Relaxed structures from a DFT study of interstitial N in SiC (F-43m)

They can include metastable forms and reference structures, such as a clean host or a free molecule. Learned potentials proposed many of the starting structures, and made any amorphous part.

A periodic cell (C36NSi36, charge +1), relaxed in HSE06:
73
Lattice="0 -4.3567 8.7134 8.7134 0 4.3567 -4.3567 8.7134 0" pbc="T T T"
C 1.092 1.085 1.073
C -1.089 3.214 1.14
Si 2.185 0.03 2.186
Si 0.008 2.143 2.196
Si -2.186 4.355 2.179
Si 0.015 6.555 2.173
C 1.089 -1.093 3.239
C 3.299 1.107 3.241
C 1.106 3.266 3.241
C -1.089 5.467 3.224
C -1.096 1.068 3.259
C 3.292 5.448 3.261
C 1.1 7.631 3.256
Si 0.003 -0.02 4.31
Si 4.364 0.005 4.338
Si 2.223 2.189 4.302
Si 6.555 2.179 4.336
Si 0.009 4.395 4.286
Si 4.376 4.374 4.338
Si -2.181 6.537 4.33
Si 2.189 6.539 4.337
C 1.134 1.082 5.348
C -1.1 3.325 5.341
C 3.259 -1.088 5.417
C 5.447 1.098 5.418
C 3.279 3.271 5.405
C -3.274 5.445 5.422
C 1.09 5.446 5.409
C 3.268 7.625 5.428
C 5.403 5.445 5.488
Si 0.088 2.276 6.278
Si -0.011 -2.186 6.511
Si 2.168 0.007 6.497
Si 6.529 0 6.507
Si 4.352 2.183 6.499
Si 2.177 4.349 6.489
Si -2.173 4.361 6.502
Si -0.006 6.533 6.494
Si 4.321 6.534 6.543
N -1.102 1.106 6.843
C 1.071 -1.078 7.609
C 5.433 -1.097 7.583
C 3.244 1.093 7.57
C -3.247 3.249 7.606
C 1.049 3.23 7.573
C 5.428 3.27 7.595
C -1.092 5.444 7.59
C 3.243 5.418 7.594
C -1.09 1.066 8.172
Si 4.315 -0.005 8.638
Si 2.182 -2.189 8.691
Si 6.516 -2.218 8.65
Si 2.173 2.164 8.683
Si 6.517 2.187 8.653
Si -0.016 4.353 8.68
Si 4.346 4.353 8.692
Si 0.107 -0.107 8.894
Si -2.274 2.276 8.886
C 7.625 -1.15 9.716
C 5.384 1.094 9.704
C 5.446 -3.281 9.764
C 3.274 -1.094 9.771
C 1.146 1.092 9.845
C -1.08 3.319 9.833
C 3.26 3.263 9.775
Si 6.438 -0.09 10.641
Si 4.373 -2.183 10.851
Si 2.225 -0.004 10.899
Si 4.353 2.17 10.864
Si 2.179 4.353 10.866
C 5.491 -1.054 11.938
C 7.627 -3.272 11.958
Si 4.354 4.358 13.052

A periodic cell (C36NSi36, net moment 1 μB), relaxed in HSE06:
73
Lattice="0 -4.3567 8.7134 8.7134 0 4.3567 -4.3567 8.7134 0" pbc="T T T"
C 1.119 1.014 1.179
C -1.112 3.264 1.173
Si 2.219 -0.045 2.221
Si 0.026 2.171 2.201
Si -2.188 4.344 2.215
Si 0.042 6.566 2.215
C 1.123 3.285 3.247
C 1.113 -1.12 3.285
C -1.074 1.083 3.263
C 3.321 1.081 3.261
C -1.057 5.434 3.261
C 3.312 5.445 3.282
C 1.165 7.648 3.262
Si 0.013 -0.002 4.331
Si 4.439 0.006 4.32
Si 2.221 2.204 4.307
Si -2.145 6.503 4.338
Si -2.162 2.165 4.355
Si 6.599 2.192 4.364
Si 0.025 4.349 4.353
Si 4.402 4.351 4.362
Si 2.22 6.537 4.36
C 3.361 -1.1 5.344
C 1.117 1.143 5.356
C 5.494 1.086 5.427
C -1.068 3.256 5.445
C 3.299 3.26 5.431
C -3.245 5.353 5.356
C 1.11 5.442 5.435
C 3.302 7.63 5.442
C 5.478 5.441 5.452
Si -0.013 -2.244 6.312
Si 2.258 0.033 6.307
Si 6.56 -0.002 6.525
Si 4.373 2.146 6.51
Si 0.04 2.166 6.521
Si 2.199 4.346 6.513
Si -2.165 4.35 6.531
Si 0.008 6.541 6.514
Si 4.381 6.528 6.531
N 1.148 -1.131 6.851
C 5.449 -1.094 7.59
C 3.245 1.03 7.59
C -1.033 1.059 7.627
C 5.438 3.219 7.612
C -3.231 3.25 7.625
C 1.11 3.263 7.612
C 3.28 5.429 7.597
C -1.09 5.463 7.632
C 1.118 -1.093 8.235
Si 6.523 -2.191 8.66
Si 4.376 -0.023 8.705
Si -2.14 2.165 8.714
Si 2.187 2.161 8.698
Si 4.361 4.302 8.664
Si -4.3 4.356 8.714
Si 0.022 4.35 8.708
Si 2.289 -2.263 8.924
Si -0.047 0.077 8.912
C 7.586 -1.103 9.719
C 5.484 -3.283 9.79
C 5.471 1.076 9.799
C 3.295 3.241 9.784
C -1.054 3.256 9.808
C 3.375 -1.093 9.883
C 1.128 1.151 9.875
Si 4.441 -2.19 10.924
Si 2.227 0.014 10.905
Si 6.573 -0.022 10.885
Si 4.388 2.168 10.888
Si 2.241 4.358 10.874
C 7.716 -3.23 11.959
C 5.509 -1.095 12.002

A periodic cell (C36NSi36, charge -1), relaxed in HSE06:
73
Lattice="0 -4.3567 8.7134 8.7134 0 4.3567 -4.3567 8.7134 0" pbc="T T T"
C 1.106 1.079 1.094
C -1.054 3.266 1.109
Si 2.198 0.001 2.184
Si 0.009 2.166 2.193
Si -2.159 4.385 2.158
Si 2.215 4.368 2.209
Si 0.022 6.548 2.183
C 1.104 -1.085 3.271
C -1.09 1.083 3.256
C 3.28 1.106 3.271
C 1.1 3.272 3.272
C -1.067 5.46 3.261
C 3.289 5.465 3.285
C 1.096 7.643 3.276
Si -0.019 -0.011 4.368
Si 4.362 0.013 4.364
Si 2.183 2.189 4.361
Si 6.567 2.162 4.397
Si 0.014 4.372 4.36
Si 4.393 4.381 4.356
Si -2.161 6.533 4.355
Si 2.191 6.55 4.366
C 3.275 -1.084 5.447
C 1.069 1.089 5.422
C -1.066 3.29 5.436
C 3.278 3.288 5.432
C -3.215 5.408 5.439
C 1.101 5.468 5.448
C 5.471 5.475 5.431
C 5.451 1.088 5.459
C 3.279 7.631 5.452
Si 4.37 -2.168 6.549
Si 2.146 0.003 6.503
Si 6.539 0.01 6.548
Si -0.009 2.166 6.532
Si 4.368 2.207 6.534
Si -2.147 4.336 6.524
Si 2.188 4.375 6.532
Si 4.373 6.547 6.534
Si 0.086 -2.255 6.556
C 3.184 1.12 7.545
C 1.128 -1.11 7.642
C -3.249 3.247 7.6
C 1.085 3.286 7.608
C 5.471 3.329 7.571
C -1.077 5.446 7.626
C 3.274 5.466 7.616
C 5.45 -1.067 7.65
C -0.936 1.057 7.752
Si 4.241 0.029 8.623
Si 2.203 -2.193 8.727
Si 6.553 -2.167 8.739
Si -2.139 2.163 8.695
Si 2.164 2.207 8.701
Si 6.527 2.175 8.73
Si -4.33 4.34 8.718
Si 0.013 4.37 8.709
Si 4.371 4.368 8.694
Si 0.101 -0.014 8.792
C 5.055 1.351 9.535
C 5.433 -3.235 9.809
C 7.748 -1.215 9.84
C 3.27 -1.083 9.809
C -1.068 3.277 9.799
C 3.187 3.363 9.781
C 1.153 1.103 9.853
N 6.306 0.954 10.041
Si 4.375 -2.148 10.894
Si 4.251 2.281 10.858
Si 2.155 4.406 10.898
Si 6.811 -0.172 11.075
C 7.648 -3.281 12.003
C 5.488 -1.106 12.014

A periodic cell (C36NSi36, charge -3), relaxed in HSE06:
73
Lattice="0 -4.3567 8.7134 8.7134 0 4.3567 -4.3567 8.7134 0" pbc="T T T"
C 1.101 1.086 1.07
C -1.087 3.268 1.088
Si -0.004 2.169 2.148
Si 2.162 0.004 2.192
Si -2.184 4.348 2.185
Si 2.19 4.355 2.189
Si -0.002 6.544 2.163
C -1.092 1.076 3.086
C 3.275 1.093 3.243
C -1.085 5.464 3.243
C 1.076 -1.084 3.275
C 1.09 3.266 3.265
C 3.259 5.444 3.286
C 1.088 7.623 3.267
Si 4.341 0.002 4.348
Si 0.004 4.394 4.35
Si -2.193 6.539 4.347
Si -0.086 0.07 4.432
Si -2.096 2.1 4.435
Si 2.218 2.177 4.354
Si 6.527 2.191 4.35
Si 4.38 4.36 4.351
Si 2.183 6.527 4.36
Si 4.36 8.699 4.366
C 3.283 -1.118 5.441
N -1.089 1.089 5.443
C 1.266 1.084 5.432
C 5.423 1.082 5.426
C 3.286 3.281 5.436
C -1.079 3.448 5.44
C -3.27 5.444 5.447
C 1.11 5.457 5.445
C 3.268 7.598 5.435
C 5.436 5.451 5.461
Si -0.077 2.101 6.45
Si -0.009 -2.211 6.537
Si 2.209 -0.001 6.522
Si 6.531 -0.005 6.497
Si 4.366 2.183 6.542
Si 2.176 4.335 6.531
Si -2.169 4.387 6.53
Si 0.013 6.528 6.537
Si 4.354 6.535 6.554
C 1.087 -1.087 7.621
C 5.446 -1.092 7.627
C 3.268 1.085 7.62
C -3.263 3.268 7.624
C 1.08 3.258 7.611
C 5.456 3.256 7.63
C 3.26 5.421 7.61
C -1.086 5.463 7.636
C -1.085 1.104 7.802
Si 2.177 -2.178 8.71
Si 6.533 -2.222 8.712
Si 0 0.011 8.744
Si 4.327 0.004 8.721
Si 2.174 2.187 8.698
Si -0.001 4.342 8.699
Si 4.369 4.346 8.705
Si -2.178 2.181 8.754
C 5.421 -3.286 9.798
C 7.612 -1.272 9.808
C 3.252 -1.105 9.802
C 1.117 1.092 9.818
C 5.269 1.091 9.81
C -1.094 3.295 9.815
C 3.251 3.29 9.805
Si 6.615 0.08 10.815
Si 4.37 -2.167 10.888
Si 4.323 2.183 10.892
Si 2.17 4.368 10.89
C 7.621 -3.288 12.007
C 5.455 -1.082 11.97

A periodic cell (C36NSi36, charge -2, net moment 1 μB), relaxed in HSE06:
73
Lattice="0 -4.3567 8.7134 8.7134 0 4.3567 -4.3567 8.7134 0" pbc="T T T"
C 1.087 1.088 1.09
C -1.086 3.267 1.087
Si 2.168 -0.004 2.187
Si 0.001 2.181 2.181
Si -2.181 4.353 2.18
Si 2.18 4.361 2.185
Si -0.004 6.544 2.157
C -1.096 1.091 3.191
C 3.286 1.084 3.241
C -1.086 5.467 3.239
C 1.083 -1.087 3.276
C 1.094 3.273 3.275
C 3.249 5.45 3.29
C 1.087 7.62 3.264
Si 2.232 2.177 4.343
Si 0.004 4.408 4.347
Si 4.376 4.361 4.345
Si 4.353 -0.003 4.353
Si 8.711 -0.01 4.374
Si 6.529 2.183 4.353
Si -2.186 6.537 4.35
Si 2.178 6.538 4.369
Si -0.032 0.021 4.466
Si -2.148 2.156 4.468
C 3.286 -1.116 5.444
C 1.277 1.086 5.428
C 5.438 1.08 5.442
C 3.293 3.278 5.432
C -1.08 3.455 5.443
C -3.269 5.444 5.446
C 5.448 5.452 5.442
N -1.088 1.081 5.453
C 1.108 5.46 5.45
C 3.266 7.614 5.454
Si -0.02 2.154 6.416
Si -0.008 -2.223 6.542
Si 2.219 -0.002 6.527
Si 6.529 -0.005 6.538
Si 4.368 2.184 6.543
Si 2.184 4.339 6.521
Si -2.173 4.399 6.539
Si 0.011 6.529 6.543
Si 4.362 6.534 6.548
C 1.091 -1.094 7.613
C 5.443 -1.095 7.639
C 3.269 1.088 7.62
C -3.272 3.275 7.619
C 1.084 3.262 7.602
C 5.455 3.264 7.632
C 3.268 5.419 7.6
C -1.091 5.466 7.644
C -1.089 1.089 7.702
Si 2.171 -2.177 8.721
Si 6.534 -2.236 8.703
Si 0.006 -0.001 8.711
Si 4.317 0.003 8.72
Si -2.183 2.181 8.714
Si 2.173 2.188 8.694
Si -0.002 4.343 8.696
Si 4.364 4.351 8.706
C 5.423 -3.29 9.793
C 7.612 -1.284 9.804
C 3.249 -1.101 9.808
C 1.101 1.092 9.799
C 5.261 1.093 9.814
C -1.096 3.279 9.794
C 3.247 3.289 9.801
Si 6.559 0.021 10.784
Si 4.366 -2.176 10.882
Si 4.308 2.187 10.898
Si 2.167 4.364 10.889
C 7.619 -3.292 12.007
C 5.451 -1.091 11.968

A periodic cell (C36NSi36, charge +1), relaxed in HSE06:
73
Lattice="0 -4.3567 8.7134 8.7134 0 4.3567 -4.3567 8.7134 0" pbc="T T T"
Si -4.34 8.708 0.009
C 1.123 1.072 1.073
C -1.054 3.271 1.095
Si 0.065 2.179 2.142
Si 2.217 0.004 2.177
Si -2.147 4.345 2.195
Si 2.182 4.362 2.208
Si 0.022 6.545 2.191
C -0.998 1.08 3.197
C 1.132 -1.094 3.26
C 3.295 1.112 3.265
C 1.108 3.27 3.273
C -1.06 5.442 3.273
C 1.098 7.64 3.282
C 3.205 5.439 3.365
Si 0.046 -0.01 4.331
Si -1.945 2.222 4.27
Si 4.367 0.018 4.359
Si 2.205 2.191 4.356
Si 6.566 2.2 4.354
Si 0.052 4.386 4.364
Si 4.38 4.375 4.38
Si -2.149 6.529 4.355
Si 2.155 6.56 4.414
C 3.281 -1.085 5.441
C 1.089 1.099 5.417
C 5.465 1.111 5.434
C -1.012 3.298 5.448
C -3.227 5.425 5.446
C 3.293 3.28 5.454
C 5.475 5.439 5.47
C 1.1 5.463 5.481
C 3.284 7.631 5.462
Si 0.056 -2.211 6.541
Si 4.361 -2.171 6.543
Si 2.148 -0.004 6.485
Si 6.552 0.024 6.525
Si 0.056 2.195 6.545
Si 4.371 2.177 6.527
Si -2.154 4.339 6.528
Si 2.207 4.374 6.548
Si 4.382 6.54 6.546
C 3.189 1.115 7.542
C 1.116 -1.097 7.626
C 5.454 -1.053 7.638
C -3.255 3.234 7.617
C 1.112 3.294 7.631
C -1.074 5.438 7.623
C 3.294 5.456 7.637
C -0.976 1.106 7.699
C 5.476 3.216 7.672
Si 4.154 -0.071 8.561
Si 2.185 -2.206 8.701
Si 6.555 -2.159 8.73
Si -2.147 2.167 8.734
Si 2.169 2.197 8.711
Si 0.018 4.371 8.718
Si 4.38 4.357 8.732
Si 0.073 -0.002 8.756
C 5.452 -3.238 9.805
C 3.237 -1.108 9.813
C 7.709 -1.123 9.806
C 1.132 1.101 9.832
C 4.829 1.1 9.799
N 6.155 1.092 9.824
C -1.06 3.271 9.803
C 3.229 3.314 9.804
Si 4.381 -2.15 10.886
Si 2.161 4.398 10.907
Si 6.782 -0.043 10.994
Si 4.153 2.268 11.041
C 5.486 -1.025 11.95
C 7.647 -3.265 11.986

A periodic cell (C36NSi36, charge +3), relaxed in DD-RSH-CAM:
73
Lattice="0 -4.3567 8.7134 8.7134 0 4.3567 -4.3567 8.7134 0" pbc="T T T"
N 1.082 0.473 1.09
C 1.091 1.672 1.08
C -1.125 3.31 1.071
Si -2.224 4.398 2.198
Si 0.035 6.503 2.185
Si 2.336 -0.237 2.338
Si -0.209 2.435 2.383
C 3.246 1.084 3.243
C 1.07 -1.13 3.302
C -1.091 1.101 3.267
C 1.104 3.306 3.296
C -1.092 5.449 3.275
C 3.27 5.444 3.268
C 1.092 7.619 3.267
Si 0 0.005 4.375
Si 4.371 -0.005 4.362
Si 2.175 2.18 4.366
Si 6.516 2.173 4.36
Si 4.353 4.348 4.354
Si -0.021 4.391 4.401
Si -2.177 6.507 4.399
Si 2.15 6.501 4.35
C 3.272 -1.086 5.446
C 1.081 1.104 5.434
C 5.439 1.095 5.442
C 3.265 3.264 5.437
C 5.431 5.453 5.439
C -1.093 3.274 5.457
C -3.275 5.432 5.458
C 1.091 5.443 5.463
C 3.23 7.588 5.464
Si 0.004 -2.184 6.519
Si 4.386 -2.161 6.523
Si 6.519 0.013 6.527
Si 2.196 0.051 6.493
Si -0.002 2.185 6.54
Si 4.354 2.191 6.531
Si 2.182 4.345 6.541
Si -2.187 4.361 6.533
Si 4.339 6.501 6.547
C 5.458 -1.082 7.625
C 1.076 -1.046 7.585
C -1.089 1.084 7.615
C 3.271 1.098 7.618
C -3.252 3.226 7.597
C 1.083 3.267 7.624
C 5.441 3.271 7.627
C 3.261 5.433 7.631
C -1.088 5.457 7.629
Si 2.386 -1.918 8.507
Si 6.543 -2.181 8.712
Si 0.001 0.034 8.707
Si 4.398 0.042 8.689
Si -2.172 2.143 8.707
Si 2.18 2.186 8.706
Si 6.513 2.198 8.739
Si 0.022 4.361 8.718
Si 4.347 4.35 8.718
C 5.453 -3.268 9.804
C 3.309 -1.052 9.816
C 7.625 -1.094 9.802
C 1.102 1.082 9.796
C 5.462 1.087 9.807
C -1.057 3.226 9.787
C 3.265 3.261 9.805
Si 4.379 -2.187 10.885
Si 2.19 0.031 10.891
Si 6.541 -0.013 10.894
Si 4.346 2.147 10.859
Si 2.171 4.347 10.878
C 7.644 -3.271 12.003
C 5.445 -1.098 11.98
Si 4.196 4.125 12.913

A periodic cell (C36NSi36, charge +2, net moment 1 μB), relaxed in DD-RSH-CAM:
73
Lattice="0 -4.3567 8.7134 8.7134 0 4.3567 -4.3567 8.7134 0" pbc="T T T"
N 1.091 0.418 1.096
C 1.085 1.681 1.082
C -1.138 3.33 1.074
Si -2.219 4.397 2.191
Si 0.033 6.496 2.186
Si 2.306 -0.233 2.309
Si -0.148 2.408 2.317
C 3.238 1.08 3.232
C 1.078 -1.143 3.313
C -1.079 1.107 3.254
C 1.098 3.326 3.306
C -1.093 5.447 3.28
C 3.269 5.445 3.267
C 1.091 7.617 3.268
Si 0.006 0.009 4.364
Si 4.366 -0.003 4.359
Si -2.186 2.199 4.369
Si 2.17 2.187 4.355
Si 6.524 2.182 4.363
Si 4.352 4.35 4.352
Si -0.014 4.388 4.401
Si -2.175 6.504 4.402
Si 2.147 6.5 4.357
C 3.271 -1.082 5.448
C 1.083 1.113 5.429
C 5.44 1.096 5.439
C 3.263 3.267 5.437
C 5.425 5.455 5.442
C -1.095 3.278 5.458
C -3.273 5.431 5.465
C 1.08 5.445 5.468
C 3.222 7.577 5.458
Si 0.01 -2.176 6.528
Si 4.374 -2.162 6.536
Si 6.528 0.014 6.524
Si 2.189 0.051 6.496
Si -0.005 2.188 6.536
Si 4.356 2.193 6.529
Si 2.176 4.348 6.542
Si -2.188 4.359 6.544
Si 4.338 6.505 6.548
C 5.46 -1.079 7.623
C 1.081 -1.027 7.574
C -1.092 1.089 7.613
C 3.275 1.102 7.615
C -3.261 3.215 7.59
C 1.081 3.269 7.627
C 5.441 3.275 7.626
C 3.26 5.434 7.632
C -1.097 5.459 7.643
Si 2.323 -1.95 8.566
Si 6.543 -2.176 8.713
Si -0.004 0.033 8.702
Si 4.398 0.039 8.694
Si -2.176 2.145 8.707
Si 2.18 2.183 8.705
Si 0.012 4.358 8.725
Si 4.35 4.352 8.72
C 5.455 -3.267 9.806
C 7.63 -1.091 9.8
C 3.32 -1.036 9.809
C 1.104 1.079 9.795
C 5.467 1.09 9.793
C -1.049 3.21 9.796
C 3.265 3.261 9.804
Si 4.371 -2.181 10.88
Si 2.192 0.025 10.892
Si 6.541 -0.008 10.887
Si 4.352 2.145 10.857
Si 2.176 4.346 10.887
C 7.655 -3.274 12.014
C 5.447 -1.097 11.976
Si 4.227 4.128 12.946

A periodic cell (C36NSi36, charge +1, net moment 2 μB), relaxed in DD-RSH-CAM:
73
Lattice="0 -4.3567 8.7134 8.7134 0 4.3567 -4.3567 8.7134 0" pbc="T T T"
C 1.092 1.085 1.074
C -1.089 3.214 1.14
Si 2.186 0.03 2.186
Si 0.007 2.144 2.195
Si -2.185 4.356 2.178
Si 0.015 6.554 2.172
C 1.089 -1.093 3.238
C 3.298 1.107 3.242
C 1.106 3.266 3.242
C -1.089 5.466 3.224
C -1.096 1.068 3.259
C 3.292 5.447 3.262
C 1.099 7.63 3.256
Si 0.003 -0.02 4.309
Si 4.364 0.005 4.338
Si 2.223 2.189 4.303
Si 6.556 2.18 4.336
Si 0.009 4.395 4.286
Si 4.377 4.375 4.339
Si -2.181 6.537 4.33
Si 2.188 6.539 4.337
C 1.133 1.081 5.349
C -1.1 3.324 5.342
C 3.259 -1.088 5.417
C 5.447 1.099 5.418
C 3.279 3.271 5.406
C -3.274 5.444 5.421
C 1.089 5.446 5.41
C 3.268 7.624 5.428
C 5.403 5.446 5.488
Si 0.087 2.275 6.278
Si -0.011 -2.187 6.512
Si 2.169 0.007 6.497
Si 6.529 0 6.506
Si 4.353 2.184 6.499
Si 2.177 4.349 6.489
Si -2.173 4.362 6.502
Si -0.006 6.533 6.494
Si 4.322 6.533 6.543
N -1.102 1.106 6.84
C 1.072 -1.079 7.608
C 5.433 -1.097 7.583
C 3.245 1.093 7.57
C -3.247 3.249 7.605
C 1.048 3.23 7.574
C 5.428 3.271 7.595
C -1.092 5.445 7.59
C 3.243 5.419 7.595
C -1.09 1.066 8.167
Si 4.316 -0.004 8.639
Si 2.183 -2.189 8.691
Si 6.517 -2.218 8.651
Si 2.173 2.163 8.683
Si 6.517 2.187 8.652
Si -0.017 4.353 8.681
Si 4.346 4.353 8.692
Si 0.105 -0.105 8.891
Si -2.272 2.274 8.884
C 7.626 -1.149 9.717
C 5.385 1.095 9.705
C 5.446 -3.281 9.765
C 3.274 -1.094 9.771
C 1.146 1.091 9.845
C -1.081 3.318 9.833
C 3.26 3.263 9.775
Si 6.439 -0.089 10.641
Si 4.372 -2.182 10.852
Si 2.224 -0.003 10.899
Si 4.352 2.17 10.865
Si 2.178 4.353 10.867
C 5.491 -1.053 11.939
C 7.627 -3.273 11.958
Si 4.354 4.358 13.053

A periodic cell (C36NSi36, net moment 1 μB), relaxed in DD-RSH-CAM:
73
Lattice="0 -4.3567 8.7134 8.7134 0 4.3567 -4.3567 8.7134 0" pbc="T T T"
C 1.119 1.014 1.179
C -1.111 3.264 1.173
Si 2.219 -0.045 2.221
Si 0.026 2.172 2.201
Si -2.189 4.343 2.215
Si 0.042 6.566 2.215
C 1.123 3.285 3.248
C 1.113 -1.12 3.284
C -1.074 1.083 3.263
C 3.32 1.081 3.261
C -1.058 5.434 3.261
C 3.311 5.444 3.282
C 1.165 7.649 3.262
Si 0.013 -0.003 4.331
Si 4.439 0.006 4.321
Si 2.22 2.204 4.308
Si -2.146 6.503 4.338
Si -2.162 2.165 4.355
Si 6.599 2.192 4.364
Si 0.025 4.349 4.353
Si 4.402 4.351 4.362
Si 2.22 6.538 4.36
C 3.36 -1.1 5.344
C 1.117 1.143 5.357
C 5.494 1.086 5.427
C -1.068 3.256 5.445
C 3.299 3.26 5.431
C -3.245 5.353 5.357
C 1.11 5.442 5.435
C 3.302 7.63 5.441
C 5.478 5.441 5.452
Si -0.01 -2.241 6.313
Si 2.255 0.03 6.308
Si 6.56 -0.002 6.525
Si 4.373 2.146 6.51
Si 0.04 2.167 6.521
Si -2.166 4.35 6.531
Si 2.199 4.346 6.513
Si 0.008 6.541 6.514
Si 4.381 6.528 6.531
N 1.149 -1.131 6.85
C 5.449 -1.095 7.59
C 3.243 1.029 7.59
C -1.032 1.058 7.627
C -3.231 3.249 7.625
C 5.438 3.219 7.612
C 1.11 3.264 7.612
C 3.28 5.429 7.598
C -1.09 5.464 7.632
C 1.118 -1.094 8.232
Si 6.524 -2.191 8.66
Si 4.376 -0.023 8.705
Si -2.139 2.165 8.714
Si 2.187 2.162 8.698
Si 4.362 4.302 8.665
Si -4.299 4.356 8.713
Si 0.022 4.351 8.708
Si 2.288 -2.262 8.923
Si -0.046 0.076 8.911
C 7.587 -1.103 9.72
C 5.484 -3.282 9.79
C 5.471 1.075 9.799
C 3.295 3.241 9.784
C -1.054 3.256 9.808
C 3.375 -1.093 9.883
C 1.128 1.151 9.874
Si 4.441 -2.19 10.924
Si 2.227 0.014 10.905
Si 6.573 -0.023 10.885
Si 4.388 2.167 10.888
Si 2.242 4.359 10.874
C 7.717 -3.228 11.959
C 5.508 -1.096 12.003

A periodic cell (C36NSi36, charge -1), relaxed in DD-RSH-CAM:
73
Lattice="0 -4.3567 8.7134 8.7134 0 4.3567 -4.3567 8.7134 0" pbc="T T T"
C 1.105 1.08 1.094
C -1.054 3.266 1.109
Si 2.198 0.001 2.184
Si 0.009 2.166 2.193
Si -2.16 4.385 2.159
Si 2.215 4.368 2.209
Si 0.021 6.547 2.184
C 1.104 -1.085 3.271
C -1.09 1.083 3.256
C 3.28 1.106 3.27
C 1.099 3.272 3.272
C -1.067 5.459 3.261
C 3.289 5.464 3.285
C 1.097 7.643 3.276
Si -0.019 -0.01 4.368
Si 4.362 0.013 4.364
Si 2.183 2.189 4.361
Si 6.566 2.162 4.396
Si 0.014 4.371 4.361
Si 4.393 4.381 4.357
Si -2.161 6.534 4.355
Si 2.191 6.55 4.366
C 3.275 -1.084 5.448
C 1.07 1.089 5.422
C -1.066 3.289 5.437
C 3.279 3.288 5.433
C -3.215 5.408 5.439
C 1.101 5.468 5.448
C 5.471 5.475 5.431
C 5.452 1.088 5.459
C 3.279 7.631 5.452
Si 4.37 -2.168 6.549
Si 2.146 0.004 6.503
Si 6.539 0.011 6.548
Si -0.008 2.166 6.532
Si 4.369 2.207 6.535
Si -2.146 4.337 6.524
Si 2.188 4.375 6.532
Si 4.373 6.547 6.534
Si 0.086 -2.254 6.555
C 3.184 1.12 7.546
C 1.127 -1.11 7.641
C -3.248 3.247 7.599
C 1.085 3.286 7.608
C 5.473 3.327 7.573
C -1.077 5.446 7.626
C 3.275 5.466 7.616
C 5.451 -1.067 7.65
C -0.937 1.057 7.75
Si 4.241 0.029 8.623
Si 2.202 -2.193 8.726
Si 6.553 -2.168 8.739
Si -2.14 2.163 8.695
Si 2.164 2.207 8.701
Si 6.528 2.173 8.732
Si -4.33 4.34 8.717
Si 0.013 4.371 8.709
Si 4.372 4.367 8.695
Si 0.1 -0.013 8.791
C 5.056 1.349 9.537
C 5.433 -3.236 9.809
C 7.747 -1.214 9.84
C 3.27 -1.083 9.809
C -1.069 3.277 9.799
C 3.188 3.362 9.782
C 1.152 1.102 9.853
N 6.307 0.956 10.041
Si 4.375 -2.149 10.893
Si 4.251 2.281 10.858
Si 2.155 4.406 10.897
Si 6.809 -0.17 11.072
C 7.648 -3.281 12.002
C 5.487 -1.105 12.013

A periodic cell (C36NSi36, charge -3), relaxed in DD-RSH-CAM:
73
Lattice="0 -4.3567 8.7134 8.7134 0 4.3567 -4.3567 8.7134 0" pbc="T T T"
C 1.101 1.086 1.069
C -1.087 3.268 1.088
Si -0.004 2.168 2.147
Si 2.161 0.004 2.192
Si -2.184 4.348 2.185
Si 2.189 4.354 2.19
Si -0.002 6.544 2.163
C -1.092 1.076 3.086
C 3.275 1.093 3.243
C -1.085 5.464 3.243
C 1.074 -1.082 3.277
C 1.089 3.264 3.266
C 3.259 5.443 3.286
C 1.088 7.623 3.267
Si 4.341 0.002 4.348
Si 6.526 2.191 4.35
Si -2.193 6.54 4.346
Si -0.089 0.073 4.435
Si -2.093 2.097 4.438
Si 2.219 2.177 4.354
Si 0.004 4.396 4.35
Si 4.38 4.36 4.351
Si 2.183 6.527 4.36
Si 4.36 8.699 4.366
C 3.283 -1.117 5.442
N -1.089 1.089 5.443
C 1.265 1.084 5.431
C 5.424 1.081 5.426
C 3.286 3.281 5.436
C -1.079 3.448 5.44
C -3.27 5.444 5.447
C 1.111 5.457 5.446
C 3.268 7.598 5.435
C 5.436 5.451 5.46
Si -0.08 2.099 6.447
Si -0.009 -2.212 6.536
Si 2.21 0 6.522
Si 6.532 -0.005 6.496
Si 4.367 2.183 6.542
Si 2.176 4.335 6.531
Si -2.168 4.388 6.529
Si 0.014 6.529 6.537
Si 4.355 6.535 6.554
C 1.086 -1.086 7.62
C 5.447 -1.09 7.628
C 3.268 1.086 7.62
C -3.262 3.267 7.623
C 1.078 3.256 7.609
C 5.459 3.253 7.633
C 3.26 5.42 7.61
C -1.086 5.464 7.636
C -1.085 1.104 7.801
Si 2.177 -2.178 8.709
Si 6.533 -2.224 8.713
Si 0 0.011 8.745
Si 4.326 0.005 8.722
Si 2.173 2.187 8.698
Si -0.001 4.343 8.699
Si 4.369 4.345 8.704
Si -2.177 2.181 8.755
C 5.421 -3.286 9.798
C 7.611 -1.272 9.808
C 3.252 -1.105 9.802
C 1.116 1.092 9.818
C 5.27 1.091 9.811
C -1.094 3.295 9.814
C 3.251 3.29 9.805
Si 6.618 0.082 10.813
Si 4.369 -2.167 10.888
Si 4.322 2.182 10.892
Si 2.17 4.368 10.89
C 7.621 -3.288 12.007
C 5.457 -1.08 11.967
